Relaxed structures: HfSnO4

The amount of Cl in HfSnO4 was varied, by putting it in place of one O atom (next to 1 Hf and 2 Sn) in cells of 48, 24 and 12 atoms. In each cell the atoms and the lattice relaxed.

HfSnO4 (Pmmm), relaxed in r2SCAN+SOC:
{"group": "Pmmm", "cell": {"a": 3.205, "b": 6.793, "c": 6.801}, "sites": [["Hf", "1d", 0.5, 0, 0.5], ["Hf", "1g", 0, 0.5, 0.5], ["O", "2o", 0.5, 0.1945, 0], ["O", "2p", 0.5, 0.3056, 0.5], ["O", "2q", 0, 0, 0.3039], ["O", "2r", 0, 0.5, 0.1933], ["Sn", "1a", 0, 0, 0], ["Sn", "1f", 0.5, 0.5, 0]]}

Cl substituting for O (next to 1 Hf and 2 Sn) in HfSnO4 (Pmmm), 3.12% Cl, relaxed in r2SCAN:
{"group": "Fmm2", "cell": {"a": 12.914, "b": 13.575, "c": 13.919}, "sites": [["Cl", "4a", 0, 0, 0.6475], ["Hf", "4a", 0, 0, 0.0002], ["Hf", "4a", 0, 0, 0.4706], ["Hf", "8d", 0.2466, 0, 0.5051], ["Hf", "16e", 0.1251, 0.2497, 0.0005], ["O", "4a", 0, 0, 0.1478], ["O", "4a", 0, 0, 0.3315], ["O", "4a", 0, 0, 0.8501], ["O", "8b", 0.25, 0.25, 0.0978], ["O", "8b", 0.25, 0.25, 0.404], ["O", "8c", 0, 0.2489, 0.598], ["O", "8c", 0, 0.2499, 0.9036], ["O", "8d", 0.2378, 0, 0.3521], ["O", "8d", 0.2453, 0, 0.6552], ["O", "16e", 0.122, 0.0965, 0.4954], ["O", "16e", 0.1249, 0.1526, 0.2478], ["O", "16e", 0.1263, 0.1515, 0.7556], ["O", "16e", 0.1268, 0.0959, 0.9994], ["Sn", "8b", 0.25, 0.25, 0.2513], ["Sn", "8c", 0, 0.2494, 0.7509], ["Sn", "8d", 0.1257, 0, 0.2407], ["Sn", "8d", 0.1358, 0, 0.77]]}

Cl substituting for O (next to 1 Hf and 2 Sn) in HfSnO4 (Pmmm), 3.12% Cl, relaxed in PBEsol:
{"group": "Fmm2", "cell": {"a": 12.902, "b": 13.576, "c": 13.924}, "sites": [["Cl", "4a", 0, 0, 0.6473], ["Hf", "4a", 0, 0, 0.0002], ["Hf", "4a", 0, 0, 0.471], ["Hf", "8d", 0.2466, 0, 0.5051], ["Hf", "16e", 0.125, 0.2497, 0.0005], ["O", "4a", 0, 0, 0.1474], ["O", "4a", 0, 0, 0.3317], ["O", "4a", 0, 0, 0.8504], ["O", "8b", 0.25, 0.25, 0.0972], ["O", "8b", 0.25, 0.25, 0.4045], ["O", "8c", 0, 0.249, 0.5974], ["O", "8c", 0, 0.2498, 0.9041], ["O", "8d", 0.2376, 0, 0.3526], ["O", "8d", 0.245, 0, 0.6548], ["O", "16e", 0.1219, 0.0964, 0.4957], ["O", "16e", 0.1249, 0.1526, 0.2477], ["O", "16e", 0.1262, 0.1516, 0.7554], ["O", "16e", 0.1268, 0.0957, 0.9993], ["Sn", "8b", 0.25, 0.25, 0.2512], ["Sn", "8c", 0, 0.2494, 0.7509], ["Sn", "8d", 0.1257, 0, 0.2405], ["Sn", "8d", 0.1358, 0, 0.7701]]}

Cl substituting for O (next to 1 Hf and 2 Sn) in HfSnO4 (Pmmm), 3.12% Cl, relaxed in r2SCAN+SOC:
{"group": "Fmm2", "cell": {"a": 12.91, "b": 13.571, "c": 13.916}, "sites": [["Cl", "4a", 0, 0, 0.6475], ["Hf", "4a", 0, 0, 0.0002], ["Hf", "4a", 0, 0, 0.4706], ["Hf", "8d", 0.2466, 0, 0.5051], ["Hf", "16e", 0.1251, 0.2497, 0.0005], ["O", "4a", 0, 0, 0.1478], ["O", "4a", 0, 0, 0.3315], ["O", "4a", 0, 0, 0.8501], ["O", "8b", 0.25, 0.25, 0.0977], ["O", "8b", 0.25, 0.25, 0.404], ["O", "8c", 0, 0.2489, 0.598], ["O", "8c", 0, 0.2499, 0.9036], ["O", "8d", 0.2378, 0, 0.3521], ["O", "8d", 0.2453, 0, 0.6552], ["O", "16e", 0.122, 0.0965, 0.4954], ["O", "16e", 0.1249, 0.1526, 0.2478], ["O", "16e", 0.1263, 0.1515, 0.7556], ["O", "16e", 0.1268, 0.0959, 0.9994], ["Sn", "8b", 0.25, 0.25, 0.2513], ["Sn", "8c", 0, 0.2494, 0.7509], ["Sn", "8d", 0.1257, 0, 0.2407], ["Sn", "8d", 0.1358, 0, 0.77]]}

Cl substituting for O (next to 1 Hf and 2 Sn) in HfSnO4 (Pmmm), 6.25% Cl, relaxed in r2SCAN:
24
Lattice="6.5019 0 0 0 -6.8027 0.0322 -3.251 0.0339 -7.1069" pbc="T T T"
Sn -0.014 -6.739 -7.048
O -1.651 -5.398 -7.013
O 1.622 -5.398 -7.013
O -0.014 -3.306 -5.731
Cl 3.237 -2.837 -5.528
O -0.014 -0.094 -4.9
O 3.237 -0.006 -4.902
O -1.604 -4.736 -3.557
O 1.575 -4.736 -3.557
Hf -0.014 -3.353 -3.61
Hf 1.617 -0.059 -3.542
Hf 4.857 -0.059 -3.542
O 1.647 -2.14 -3.378
O 4.826 -2.14 -3.378
Hf 3.237 -3.63 -3.249
O -0.014 -6.771 -2.171
O 3.237 -6.665 -2.165
O -0.014 -3.438 -1.362
O 3.237 -3.478 -1.32
Sn 1.66 -3.386 -0.1
Sn 4.814 -3.386 -0.1
O 1.643 -1.304 -0.123
O 4.831 -1.304 -0.123
Sn -0.014 -6.78 -0.028

Cl substituting for O (next to 1 Hf and 2 Sn) in HfSnO4 (Pmmm), 6.25% Cl, relaxed in PBEsol:
24
Lattice="6.4956 0 0 0 -6.8006 0.0275 -3.2478 0.029 -7.0909" pbc="T T T"
Sn -0.014 -6.735 -7.033
O -1.652 -5.399 -6.989
O 1.623 -5.399 -6.989
O -0.014 -3.303 -5.715
Cl 3.234 -2.795 -5.503
O -0.014 -0.11 -4.881
O 3.234 -0.009 -4.885
O -1.587 -4.745 -3.561
O 1.558 -4.745 -3.561
Hf -0.014 -3.345 -3.603
Hf 1.614 -0.072 -3.532
Hf 4.853 -0.072 -3.532
O 1.657 -2.151 -3.373
O 4.81 -2.151 -3.373
Hf 3.234 -3.673 -3.255
O -0.014 -6.777 -2.176
O 3.234 -6.647 -2.173
O -0.014 -3.436 -1.369
O 3.234 -3.478 -1.327
Sn 1.655 -3.38 -0.097
Sn 4.812 -3.38 -0.097
O 1.641 -1.298 -0.132
O 4.826 -1.298 -0.132
Sn -0.014 -6.776 -0.03

Cl substituting for O (next to 1 Hf and 2 Sn) in HfSnO4 (Pmmm), 6.25% Cl, relaxed in r2SCAN+SOC:
24
Lattice="6.4993 0 0 0 -6.8015 0.0324 -3.2497 0.0341 -7.1052" pbc="T T T"
Sn -0.014 -6.738 -7.046
O -1.65 -5.398 -7.012
O 1.621 -5.398 -7.012
O -0.014 -3.307 -5.729
Cl 3.235 -2.836 -5.526
O -0.014 -0.092 -4.898
O 3.235 -0.005 -4.9
O -1.604 -4.735 -3.554
O 1.575 -4.735 -3.554
Hf -0.014 -3.353 -3.61
Hf 1.616 -0.058 -3.541
Hf 4.855 -0.058 -3.541
O 1.646 -2.139 -3.378
O 4.825 -2.139 -3.378
Hf 3.235 -3.628 -3.248
O -0.014 -6.769 -2.171
O 3.235 -6.666 -2.165
O -0.014 -3.437 -1.362
O 3.235 -3.476 -1.321
Sn 1.659 -3.386 -0.1
Sn 4.812 -3.386 -0.1
O 1.642 -1.304 -0.123
O 4.829 -1.304 -0.123
Sn -0.014 -6.779 -0.027

Cl substituting for O (next to 1 Hf and 2 Sn) in HfSnO4 (Pmmm), 12.5% Cl, relaxed in r2SCAN:
12
Lattice="3.2518 0 0 0 6.812 0 0 0 8.1167" pbc="T T T"
Cl 0 3.406 1.797
O 0 0 2.93
Hf 1.626 0 4.074
O 1.626 2.114 4.313
O 1.626 4.698 4.313
Hf 0 3.406 4.411
O 0 0 5.582
O 0 3.406 6.452
Sn 0 0 7.565
Sn 1.626 3.406 7.745
O 1.626 1.319 7.876
O 1.626 5.493 7.876

Cl substituting for O (next to 1 Hf and 2 Sn) in HfSnO4 (Pmmm), 12.5% Cl, relaxed in PBEsol:
12
Lattice="3.2428 0 0 0 6.8128 0 0 0 8.1054" pbc="T T T"
Cl 0 3.406 1.801
O 0 0 2.916
Hf 1.621 0 4.06
O 1.621 2.114 4.297
O 1.621 4.699 4.297
Hf 0 3.406 4.408
O 0 0 5.559
O 0 3.406 6.441
Sn 0 0 7.546
Sn 1.621 3.406 7.753
O 1.621 1.313 7.883
O 1.621 5.5 7.883

Cl substituting for O (next to 1 Hf and 2 Sn) in HfSnO4 (Pmmm), 12.5% Cl, relaxed in r2SCAN+SOC:
12
Lattice="3.25 0 0 0 6.8108 0 0 0 8.1177" pbc="T T T"
Cl 0 3.405 1.799
O 0 0 2.932
Hf 1.625 0 4.075
O 1.625 2.114 4.314
O 1.625 4.697 4.314
Hf 0 3.405 4.412
O 0 0 5.582
O 0 3.405 6.452
Sn 0 0 7.564
Sn 1.625 3.405 7.746
O 1.625 1.318 7.876
O 1.625 5.493 7.876

Cl substituting for O (next to 1 Hf and 2 Sn) in HfSnO4 (Pmmm), 12.5% Cl, relaxed in HSE06:
12
Lattice="3.2414 0 0 0 6.8194 0 0 0 8.1919" pbc="T T T"
Cl 0 3.41 1.82
O 0 0 2.991
Hf 1.621 0 4.126
O 1.621 2.118 4.364
O 1.621 4.702 4.364
Hf 0 3.41 4.456
O 0 0 5.636
O 0 3.41 6.51
Sn 0 0 7.603
Sn 1.621 3.41 7.809
O 1.621 1.307 7.928
O 1.621 5.513 7.928
